Relaxed structures: TiMo3S4Se4

One point defect at a time was put into TiMo3S4Se4: Mo-on-Se antisite (next to 2 Mo and 1 Ti); Se vacancy (next to 1 Mo and 2 Ti); Mo vacancy (site 1 of 3). The perfect cell has 24 atoms. Its lattice was held, and the atoms relaxed.

TiMo3S4Se4 (Pmm2), relaxed in rev-vdW-DF2 (VASP):
{"group": "Pmm2", "cell": {"a": 3.253, "b": 12.591, "c": 5.664}, "sites": [["Mo", "1b", 0, 0.5, 0.3338], ["Mo", "1c", 0.5, 0, 0.1626], ["Mo", "1d", 0.5, 0.5, 0.8339], ["S", "2g", 0, 0.3779, 0.6669], ["S", "2h", 0.5, 0.3778, 0.1669], ["Se", "2g", 0, 0.1326, 0.3318], ["Se", "2h", 0.5, 0.1362, 0.8306], ["Ti", "1a", 0, 0, 0.6773]]}

A neutral Mo-on-Se antisite (next to 2 Mo and 1 Ti) in TiMo3S4Se4 (Pmm2), 24-atom cell, relaxed in r2SCAN+rVV10 (VASP):
24
Lattice="-6.5258 0 0 3.2629 0 5.6856 0 12.6688 0" pbc="T T T"
Se -4.885 1.765 0.947
Se -1.641 1.765 0.947
Mo -4.892 6.317 0.893
Mo -1.634 6.317 0.893
Se -4.92 10.985 0.949
Se -1.606 10.985 0.949
S -3.263 4.793 1.837
S -3.263 7.843 1.845
S 0 7.853 1.833
Ti -3.263 0.009 1.887
S 0 4.8 1.851
Ti 0 12.627 1.895
Se -3.263 1.699 3.716
Mo -3.263 6.304 3.732
Mo 0 6.339 3.731
Se -3.263 10.952 3.679
Se 0 11.003 3.799
Mo 0 1.798 4.625
S -1.607 4.791 4.679
S 1.607 4.791 4.679
S -1.64 7.847 4.684
S 1.64 7.847 4.684
Mo -1.684 12.631 4.747
Mo 1.684 12.631 4.747

A neutral Mo-on-Se antisite (next to 2 Mo and 1 Ti) in TiMo3S4Se4 (Pmm2), 24-atom cell, relaxed in rev-vdW-DF2 (VASP):
24
Lattice="-6.5065 0 0 3.2532 0 5.6643 0 12.5908 0" pbc="T T T"
Mo -4.878 6.281 0.881
Mo -1.628 6.281 0.881
Se -4.877 1.783 0.956
Se -1.63 1.783 0.956
Se -4.908 10.887 0.959
Se -1.598 10.887 0.959
S -3.253 4.744 1.821
S 0 4.751 1.836
S -3.253 7.82 1.83
S 0 7.832 1.817
Ti -3.253 0.006 1.878
Ti 0 12.566 1.907
Se -3.253 1.711 3.708
Mo -3.253 6.268 3.71
Mo 0 6.304 3.709
Se -3.253 10.853 3.675
Se 0 10.9 3.792
Mo 0 1.796 4.593
S -1.601 4.742 4.653
S 1.601 4.742 4.653
S -1.636 7.825 4.658
S 1.636 7.825 4.658
Mo -1.682 12.546 4.741
Mo 1.682 12.546 4.741

A neutral Se vacancy (next to 1 Mo and 2 Ti) in TiMo3S4Se4 (Pmm2), 24-atom cell, relaxed in r2SCAN+rVV10 (VASP):
23
Lattice="-6.5258 0 0 3.2629 0 5.6856 0 12.6688 0" pbc="T T T"
Se -1.631 1.67 0.936
Mo -4.894 6.33 0.949
Mo -1.631 6.332 0.948
Se -1.631 10.884 0.948
Se -4.894 11.345 0.957
S -3.263 4.806 1.897
S 0.001 4.806 1.897
S -3.266 7.857 1.897
S 0.003 7.857 1.897
Ti -3.076 12.591 1.973
Ti -0.187 12.591 1.973
Se -3.296 1.686 3.76
Se 0.033 1.686 3.76
Mo -3.263 6.33 3.792
Mo 0 6.33 3.792
Se -3.264 10.942 3.813
Se 0.001 10.942 3.813
Mo -1.631 0.021 4.575
S -1.631 4.804 4.742
S 1.631 4.804 4.742
S -1.631 7.856 4.745
S 1.631 7.855 4.74
Mo 1.631 12.645 4.718

A neutral Se vacancy (next to 1 Mo and 2 Ti) in TiMo3S4Se4 (Pmm2), 24-atom cell, relaxed in rev-vdW-DF2 (VASP):
23
Lattice="-6.5065 0 0 3.2532 0 5.6643 0 12.5908 0" pbc="T T T"
Se -1.627 1.684 0.936
Mo -4.88 6.297 0.944
Mo -1.627 6.301 0.944
Se -1.627 10.793 0.95
Se -4.88 11.207 0.956
S -3.254 4.761 1.888
S 0.001 4.761 1.888
S -3.257 7.838 1.888
S 0.004 7.838 1.888
Ti -3.08 12.514 1.96
Ti -0.173 12.514 1.96
Se -3.282 1.7 3.747
Se 0.029 1.7 3.747
Mo -3.253 6.299 3.776
Mo 0 6.299 3.776
Se -3.251 10.845 3.797
Se -0.002 10.845 3.797
Mo -1.627 0.016 4.573
S -1.627 4.759 4.723
S 1.627 4.76 4.723
S -1.627 7.837 4.726
S 1.627 7.835 4.721
Mo 1.627 12.564 4.703

A neutral Mo vacancy (site 1 of 3) in TiMo3S4Se4 (Pmm2), 24-atom cell, relaxed in r2SCAN+rVV10 (VASP):
23
Lattice="-6.5258 0 0 3.2629 0 5.6856 0 12.6688 0" pbc="T T T"
Se -4.939 1.663 0.836
Mo -4.915 6.353 0.948
Mo -1.653 6.35 0.946
Se -4.883 11.047 0.858
Se -1.684 10.794 1.2
Se -1.624 1.921 1.266
Ti -3.266 0.02 1.938
Ti -0.067 0.002 1.866
S -3.292 4.84 1.892
S -0.015 4.829 1.903
S -3.288 7.878 1.904
S -0.014 7.863 1.888
Se -0.585 10.711 3.315
Se -2.667 1.998 3.399
Mo -3.285 6.35 3.793
Mo -0.021 6.356 3.792
Se -3.648 11.41 4.033
Se 0.605 0.869 4.09
Mo -1.649 0.011 4.602
S -1.644 4.834 4.747
S 1.61 4.821 4.737
S -1.661 7.875 4.746
S 1.607 7.88 4.738

A neutral Mo vacancy (site 1 of 3) in TiMo3S4Se4 (Pmm2), 24-atom cell, relaxed in rev-vdW-DF2 (VASP):
23
Lattice="-6.5065 0 0 3.2532 0 5.6643 0 12.5908 0" pbc="T T T"
Se -4.918 1.688 0.842
Mo -4.902 6.318 0.944
Mo -1.651 6.315 0.942
Se -4.88 10.954 0.87
Se -1.622 1.932 1.232
Se -1.689 10.717 1.161
Ti -0.078 0.01 1.845
Ti -3.262 0.025 1.926
S -3.286 4.793 1.885
S -0.017 4.781 1.896
S -0.016 7.839 1.88
S -3.281 7.856 1.897
Se -0.574 10.634 3.318
Se -2.662 2 3.416
Mo -3.278 6.315 3.779
Mo -0.024 6.321 3.777
Se -3.628 11.286 4.016
Se 0.651 0.832 4.085
Mo -1.641 0.01 4.593
S -1.641 4.787 4.73
S 1.603 4.773 4.718
S -1.658 7.853 4.728
S 1.599 7.857 4.72
